Relaxed structures: HRhS2

Biaxial strain was applied to HRhS2 in the (010) plane. Positive strain is tensile. Indices refer to the conventional cell of the ordered crystal (Pmn21). The atoms and the rest of the lattice relaxed, so that the only stress is the imposed one.

HRhS2 (Pmn21), relaxed in vdW-DF-cx (VASP):
{"group": "Pmn2_1", "cell": {"a": 3.544, "b": 7.623, "c": 4.614}, "sites": [["H", "2a", 0, 0.6069, 0.7817], ["Rh", "2a", 0, 0.1372, 0.9912], ["S", "2a", 0, 0.0682, 0.4854], ["S", "2a", 0, 0.6555, 0.4971]]}

HRhS2 (Pmn21), relaxed in BEEF-vdW (VASP):
{"group": "Pmn2_1", "cell": {"a": 3.588, "b": 8.264, "c": 4.688}, "sites": [["H", "2a", 0, 0.6262, 0.7681], ["Rh", "2a", 0, 0.1282, 0.9991], ["S", "2a", 0, 0.0632, 0.4939], ["S", "2a", 0, 0.6762, 0.4944]]}

HRhS2 (Pmn21), -2% biaxial strain in the (010) plane, relaxed in HSE06+D3 (VASP):
{"group": "Pmn2_1", "cell": {"a": 3.455, "b": 7.992, "c": 4.497}, "sites": [["H", "2a", 0, 0.6122, 0.7733], ["Rh", "2a", 0, 0.1333, 0.997], ["S", "2a", 0, 0.0649, 0.4945], ["S", "2a", 0, 0.6655, 0.4905]]}

HRhS2 (Pmn21), -2% biaxial strain in the (010) plane, relaxed in rVV10 (our DFT code):
{"group": "Pmn2_1", "cell": {"a": 3.535, "b": 7.858, "c": 4.616}, "sites": [["H", "2a", 0, 0.6017, 0.7763], ["Rh", "2a", 0, 0.1383, 0.9946], ["S", "2a", 0, 0.0687, 0.4901], ["S", "2a", 0, 0.653, 0.4943]]}

HRhS2 (Pmn21), -2% biaxial strain in the (010) plane, relaxed in r2SCAN+D3(BJ) (our DFT code):
{"group": "Pmn2_1", "cell": {"a": 3.469, "b": 7.828, "c": 4.535}, "sites": [["H", "2a", 0, 0.608, 0.7793], ["Rh", "2a", 0, 0.1362, 0.9931], ["S", "2a", 0, 0.0685, 0.4887], ["S", "2a", 0, 0.6573, 0.4943]]}

HRhS2 (Pmn21), -2% biaxial strain in the (010) plane, relaxed in vdW-DF-cx (VASP):
{"group": "Pmn2_1", "cell": {"a": 3.473, "b": 7.83, "c": 4.522}, "sites": [["H", "2a", 0, 0.6096, 0.7848], ["Rh", "2a", 0, 0.1366, 0.9902], ["S", "2a", 0, 0.067, 0.4859], ["S", "2a", 0, 0.6573, 0.4945]]}

HRhS2 (Pmn21), -2% biaxial strain in the (010) plane, relaxed in BEEF-vdW (VASP):
{"group": "Pmn2_1", "cell": {"a": 3.516, "b": 8.454, "c": 4.595}, "sites": [["H", "2a", 0, 0.6282, 0.7708], ["Rh", "2a", 0, 0.1278, 0.9983], ["S", "2a", 0, 0.0624, 0.4946], ["S", "2a", 0, 0.6771, 0.4917]]}

HRhS2 (Pmn21), -1% biaxial strain in the (010) plane, relaxed in HSE06+D3 (VASP):
{"group": "Pmn2_1", "cell": {"a": 3.49, "b": 7.896, "c": 4.543}, "sites": [["H", "2a", 0, 0.6108, 0.7715], ["Rh", "2a", 0, 0.1335, 0.9976], ["S", "2a", 0, 0.0655, 0.4947], ["S", "2a", 0, 0.6649, 0.4916]]}

HRhS2 (Pmn21), -1% biaxial strain in the (010) plane, relaxed in rVV10 (our DFT code):
{"group": "Pmn2_1", "cell": {"a": 3.571, "b": 7.762, "c": 4.663}, "sites": [["H", "2a", 0, 0.6002, 0.7747], ["Rh", "2a", 0, 0.1386, 0.9952], ["S", "2a", 0, 0.0692, 0.4899], ["S", "2a", 0, 0.6522, 0.4956]]}

HRhS2 (Pmn21), -1% biaxial strain in the (010) plane, relaxed in r2SCAN+D3(BJ) (our DFT code):
{"group": "Pmn2_1", "cell": {"a": 3.504, "b": 7.73, "c": 4.581}, "sites": [["H", "2a", 0, 0.6067, 0.7777], ["Rh", "2a", 0, 0.1365, 0.9936], ["S", "2a", 0, 0.0691, 0.4886], ["S", "2a", 0, 0.6566, 0.4955]]}

HRhS2 (Pmn21), -1% biaxial strain in the (010) plane, relaxed in vdW-DF-cx (VASP):
{"group": "Pmn2_1", "cell": {"a": 3.509, "b": 7.725, "c": 4.568}, "sites": [["H", "2a", 0, 0.6082, 0.7832], ["Rh", "2a", 0, 0.1369, 0.9907], ["S", "2a", 0, 0.0676, 0.4858], ["S", "2a", 0, 0.6564, 0.4957]]}

HRhS2 (Pmn21), -1% biaxial strain in the (010) plane, relaxed in BEEF-vdW (VASP):
{"group": "Pmn2_1", "cell": {"a": 3.552, "b": 8.358, "c": 4.641}, "sites": [["H", "2a", 0, 0.6272, 0.7693], ["Rh", "2a", 0, 0.128, 0.9987], ["S", "2a", 0, 0.0628, 0.4944], ["S", "2a", 0, 0.6767, 0.493]]}

HRhS2 (Pmn21), +1% biaxial strain in the (010) plane, relaxed in HSE06+D3 (VASP):
{"group": "Pmn2_1", "cell": {"a": 3.56, "b": 7.716, "c": 4.635}, "sites": [["H", "2a", 0, 0.6078, 0.7675], ["Rh", "2a", 0, 0.1339, 0.999], ["S", "2a", 0, 0.0667, 0.4954], ["S", "2a", 0, 0.6637, 0.4935]]}

HRhS2 (Pmn21), +1% biaxial strain in the (010) plane, relaxed in rVV10 (our DFT code):
{"group": "Pmn2_1", "cell": {"a": 3.643, "b": 7.578, "c": 4.757}, "sites": [["H", "2a", 0, 0.5975, 0.7719], ["Rh", "2a", 0, 0.1392, 0.9962], ["S", "2a", 0, 0.0702, 0.4889], ["S", "2a", 0, 0.6507, 0.4983]]}

HRhS2 (Pmn21), +1% biaxial strain in the (010) plane, relaxed in r2SCAN+D3(BJ) (our DFT code):
{"group": "Pmn2_1", "cell": {"a": 3.575, "b": 7.542, "c": 4.673}, "sites": [["H", "2a", 0, 0.6041, 0.775], ["Rh", "2a", 0, 0.137, 0.9946], ["S", "2a", 0, 0.0703, 0.4875], ["S", "2a", 0, 0.655, 0.4983]]}

HRhS2 (Pmn21), +1% biaxial strain in the (010) plane, relaxed in vdW-DF-cx (VASP):
{"group": "Pmn2_1", "cell": {"a": 3.58, "b": 7.524, "c": 4.661}, "sites": [["H", "2a", 0, 0.6055, 0.7804], ["Rh", "2a", 0, 0.1375, 0.9917], ["S", "2a", 0, 0.0689, 0.4849], ["S", "2a", 0, 0.6547, 0.4985]]}

HRhS2 (Pmn21), +1% biaxial strain in the (010) plane, relaxed in BEEF-vdW (VASP):
{"group": "Pmn2_1", "cell": {"a": 3.624, "b": 8.174, "c": 4.735}, "sites": [["H", "2a", 0, 0.6253, 0.767], ["Rh", "2a", 0, 0.1284, 0.9994], ["S", "2a", 0, 0.0637, 0.493], ["S", "2a", 0, 0.6757, 0.496]]}

HRhS2 (Pmn21), +2% biaxial strain in the (010) plane, relaxed in HSE06+D3 (VASP):
{"group": "Pmn2_1", "cell": {"a": 3.596, "b": 7.631, "c": 4.681}, "sites": [["H", "2a", 0, 0.6067, 0.7662], ["Rh", "2a", 0, 0.1341, 0.9994], ["S", "2a", 0, 0.0673, 0.495], ["S", "2a", 0, 0.6632, 0.4948]]}

HRhS2 (Pmn21), +2% biaxial strain in the (010) plane, relaxed in rVV10 (our DFT code):
{"group": "Pmn2_1", "cell": {"a": 3.679, "b": 7.491, "c": 4.804}, "sites": [["H", "2a", 0, 0.5963, 0.771], ["Rh", "2a", 0, 0.1394, 0.9967], ["S", "2a", 0, 0.0707, 0.4877], ["S", "2a", 0, 0.65, 0.5001]]}

HRhS2 (Pmn21), +2% biaxial strain in the (010) plane, relaxed in r2SCAN+D3(BJ) (our DFT code):
{"group": "Pmn2_1", "cell": {"a": 3.611, "b": 7.453, "c": 4.72}, "sites": [["H", "2a", 0, 0.603, 0.7741], ["Rh", "2a", 0, 0.1373, 0.9951], ["S", "2a", 0, 0.0709, 0.4863], ["S", "2a", 0, 0.6543, 0.5]]}

HRhS2 (Pmn21), +2% biaxial strain in the (010) plane, relaxed in vdW-DF-cx (VASP):
{"group": "Pmn2_1", "cell": {"a": 3.615, "b": 7.43, "c": 4.707}, "sites": [["H", "2a", 0, 0.604, 0.7791], ["Rh", "2a", 0, 0.1378, 0.9922], ["S", "2a", 0, 0.0695, 0.4841], ["S", "2a", 0, 0.6539, 0.5]]}

HRhS2 (Pmn21), +2% biaxial strain in the (010) plane, relaxed in BEEF-vdW (VASP):
{"group": "Pmn2_1", "cell": {"a": 3.659, "b": 8.085, "c": 4.782}, "sites": [["H", "2a", 0, 0.6245, 0.7663], ["Rh", "2a", 0, 0.1286, 0.9997], ["S", "2a", 0, 0.0641, 0.4916], ["S", "2a", 0, 0.6752, 0.4979]]}

HRhS2 (Pmn21), +2% biaxial strain in the (010) plane, relaxed in r2SCAN+rVV10 (VASP):
{"group": "Pmn2_1", "cell": {"a": 3.613, "b": 7.468, "c": 4.724}, "sites": [["H", "2a", 0, 0.6044, 0.7751], ["Rh", "2a", 0, 0.1371, 0.9945], ["S", "2a", 0, 0.0708, 0.4852], ["S", "2a", 0, 0.6546, 0.5006]]}

HRhS2 (Pmn21), +2% biaxial strain in the (010) plane, other dimensions held, relaxed in HSE06+D3 (VASP):
{"group": "Pmn2_1", "cell": {"a": 3.596, "b": 7.8, "c": 4.681}, "sites": [["H", "2a", 0, 0.613, 0.7649], ["Rh", "2a", 0, 0.1316, 0.0003], ["S", "2a", 0, 0.0657, 0.4962], ["S", "2a", 0, 0.6693, 0.494]]}

HRhS2 (Pmn21), +2% biaxial strain in the (010) plane, other dimensions held, relaxed in rVV10 (our DFT code):
{"group": "Pmn2_1", "cell": {"a": 3.679, "b": 7.669, "c": 4.804}, "sites": [["H", "2a", 0, 0.601, 0.7684], ["Rh", "2a", 0, 0.1369, 0.9985], ["S", "2a", 0, 0.0687, 0.4898], ["S", "2a", 0, 0.6562, 0.4987]]}

HRhS2 (Pmn21), +2% biaxial strain in the (010) plane, other dimensions held, relaxed in r2SCAN+D3(BJ) (our DFT code):
{"group": "Pmn2_1", "cell": {"a": 3.611, "b": 7.634, "c": 4.72}, "sites": [["H", "2a", 0, 0.6082, 0.7717], ["Rh", "2a", 0, 0.1346, 0.9966], ["S", "2a", 0, 0.0689, 0.4883], ["S", "2a", 0, 0.6608, 0.4987]]}

HRhS2 (Pmn21), +2% biaxial strain in the (010) plane, other dimensions held, relaxed in vdW-DF-cx (VASP):
{"group": "Pmn2_1", "cell": {"a": 3.615, "b": 7.622, "c": 4.707}, "sites": [["H", "2a", 0, 0.6092, 0.7758], ["Rh", "2a", 0, 0.1348, 0.9944], ["S", "2a", 0, 0.0674, 0.4869], ["S", "2a", 0, 0.6612, 0.4983]]}

HRhS2 (Pmn21), +2% biaxial strain in the (010) plane, other dimensions held, relaxed in BEEF-vdW (VASP):
{"group": "Pmn2_1", "cell": {"a": 3.659, "b": 8.265, "c": 4.782}, "sites": [["H", "2a", 0, 0.6307, 0.7653], ["Rh", "2a", 0, 0.1262, 0.0004], ["S", "2a", 0, 0.0625, 0.4923], ["S", "2a", 0, 0.6813, 0.4973]]}
